Relaxed structures: LiCoAs

Films of LiCoAs with (100) faces were cut to different thicknesses. Each has the bulk's composition, and bare surfaces. Indices refer to the conventional cell of the ordered crystal (P4/nmm). The in-plane lattice was held at the bulk's, and all atoms relaxed.

LiCoAs (P4/nmm), relaxed in PBE (GPAW):
{"group": "P4/nmm", "origin": 2, "cell": {"a": 3.753, "c": 6.135}, "sites": [["As", "2c", 0.25, 0.25, 0.2313], ["Co", "2a", 0.25, 0.75, 0], ["Li", "2c", 0.25, 0.25, 0.67]]}

The (100) surface of LiCoAs (P4/nmm), 3.8 Å film, spin-polarized, relaxed in PBE (GPAW):
6
Lattice="3.7532 0 0 0 6.135 0 0 0 14.875" pbc="T T F"
As 0 1.367 6.352
Li 0 4.032 6.57
Co 1.877 0.128 6.717
Co 0 6.007 8.158
Li 1.877 2.103 8.305
As 1.877 4.768 8.523

The (100) surface of LiCoAs (P4/nmm), 5.6 Å film, spin-polarized, relaxed in PBE (GPAW):
9
Lattice="3.7532 0 0 0 6.135 0 0 0 16.7501" pbc="T T F"
As 0 1.318 6.367
Li 0 4.088 6.446
Co 1.877 0.094 6.634
Co 0 0.012 8.375
Li 1.877 2.053 8.375
As 1.877 4.737 8.375
Co 1.877 0.094 10.116
Li 0 4.088 10.304
As 0 1.318 10.383

The (100) surface of LiCoAs (P4/nmm), 7.5 Å film, relaxed in PBE (GPAW):
12
Lattice="3.7532 0 0 0 6.135 0 0 0 18.6251" pbc="T T F"
As 0 1.312 6.318
Li 0 4.142 6.381
Co 1.877 0.116 6.643
Li 1.877 2.058 8.303
Co 0 0.011 8.371
As 1.877 4.753 8.369
As 0 1.382 10.256
Li 0 4.077 10.322
Co 1.877 6.124 10.254
Co 0 6.019 11.982
Li 1.877 1.993 12.244
As 1.877 4.823 12.307

The (100) surface of LiCoAs (P4/nmm), 9.4 Å film, relaxed in PBE (GPAW):
15
Lattice="3.7532 0 0 0 6.135 0 0 0 20.5001" pbc="T T F"
As 0 1.293 6.297
Li 0 4.137 6.37
Co 1.877 0.111 6.656
Li 1.877 2.05 8.285
As 1.877 4.725 8.352
Co 0 6.127 8.379
As 0 1.374 10.25
Li 0 4.091 10.25
Co 1.877 6.126 10.25
As 1.877 4.725 12.148
Co 0 6.127 12.121
Li 1.877 2.05 12.215
Co 1.877 0.111 13.844
Li 0 4.137 14.13
As 0 1.293 14.203
